Relaxed structures: Ti3Sb

Superlattices of Ti3Sb and Ti3Ge were built with (001) interfaces. Each has n planes of Sb and then n of Ge, and n was varied. Each stands free: its atoms and lattice relaxed, so the two kinds of layer share one in-plane lattice. The two pure crystals are given unstrained, in the same structure.

Ti3Sb (Cmcm), unstable to distortion according to a learned potential, relaxed in WC (Quantum ESPRESSO):
{"group": "Cmcm", "cell": {"a": 5.616, "b": 10.413, "c": 4.692}, "sites": [["Sb", "4c", 0, 0.3327, 0.25], ["Ti", "4c", 0, 0.1796, 0.75], ["Ti", "8g", 0.2386, 0.0707, 0.25]]}

Ti6GeSb (Amm2), 1 + 1 superlattice, unstable to distortion according to a learned potential, relaxed in PBEsol (VASP):
{"group": "Amm2", "cell": {"a": 4.6, "b": 5.487, "c": 10.356}, "sites": [["Ge", "2b", 0.5, 0, 0.335], ["Sb", "2a", 0, 0, 0.667], ["Ti", "2a", 0, 0, 0.1889], ["Ti", "2b", 0.5, 0, 0.819], ["Ti", "4d", 0, 0.2455, 0.9265], ["Ti", "4e", 0.5, 0.2404, 0.0685]]}

Ti6GeSb (Amm2), 1 + 1 superlattice, unstable to distortion according to a learned potential, relaxed in WC (Quantum ESPRESSO):
{"group": "Amm2", "cell": {"a": 4.603, "b": 5.49, "c": 10.364}, "sites": [["Ge", "2b", 0.5, 0, 0.3351], ["Sb", "2a", 0, 0, 0.6669], ["Ti", "2a", 0, 0, 0.189], ["Ti", "2b", 0.5, 0, 0.819], ["Ti", "4d", 0, 0.2455, 0.9265], ["Ti", "4e", 0.5, 0.2403, 0.0685]]}

Ti6GeSb (C2/m), 2 + 2 superlattice, unstable to distortion according to a learned potential, relaxed in PBEsol (VASP):
{"group": "C2/m", "cell": {"a": 10.303, "b": 5.509, "c": 9.2, "beta": 90.04}, "sites": [["Ge", "4i", 0.1644, 0.5, 0.3762], ["Sb", "4i", 0.1683, 0.5, 0.8766], ["Ti", "4i", 0.1832, 0, 0.866], ["Ti", "4i", 0.185, 0, 0.3809], ["Ti", "8j", 0.0718, 0.2456, 0.6203], ["Ti", "8j", 0.072, 0.2417, 0.1307]]}

Ti6GeSb (C2/m), 2 + 2 superlattice, unstable to distortion according to a learned potential, relaxed in WC (Quantum ESPRESSO):
{"group": "C2/m", "cell": {"a": 10.31, "b": 5.512, "c": 9.208, "beta": 90.04}, "sites": [["Ge", "4i", 0.1643, 0.5, 0.3763], ["Sb", "4i", 0.1683, 0.5, 0.8766], ["Ti", "4i", 0.1833, 0, 0.8658], ["Ti", "4i", 0.185, 0, 0.381], ["Ti", "8j", 0.0717, 0.2456, 0.6202], ["Ti", "8j", 0.0721, 0.2417, 0.1308]]}

Ti3Ge (Cmcm), unstable to distortion according to a learned potential, relaxed in r2SCAN (VASP):
{"group": "Cmcm", "cell": {"a": 5.461, "b": 10.237, "c": 4.555}, "sites": [["Ge", "4c", 0, 0.3348, 0.25], ["Ti", "4c", 0, 0.1872, 0.75], ["Ti", "8g", 0.2477, 0.0734, 0.25]]}

Ti3Ge (Cmcm), unstable to distortion according to a learned potential, relaxed in PBEsol (VASP):
{"group": "Cmcm", "cell": {"a": 5.417, "b": 10.116, "c": 4.518}, "sites": [["Ge", "4c", 0, 0.3347, 0.25], ["Ti", "4c", 0, 0.1864, 0.75], ["Ti", "8g", 0.2473, 0.0738, 0.25]]}

Ti3Ge (Cmcm), unstable to distortion according to a learned potential, relaxed in WC (Quantum ESPRESSO):
{"group": "Cmcm", "cell": {"a": 5.42, "b": 10.124, "c": 4.52}, "sites": [["Ge", "4c", 0, 0.3347, 0.25], ["Ti", "4c", 0, 0.1864, 0.75], ["Ti", "8g", 0.2473, 0.0738, 0.25]]}
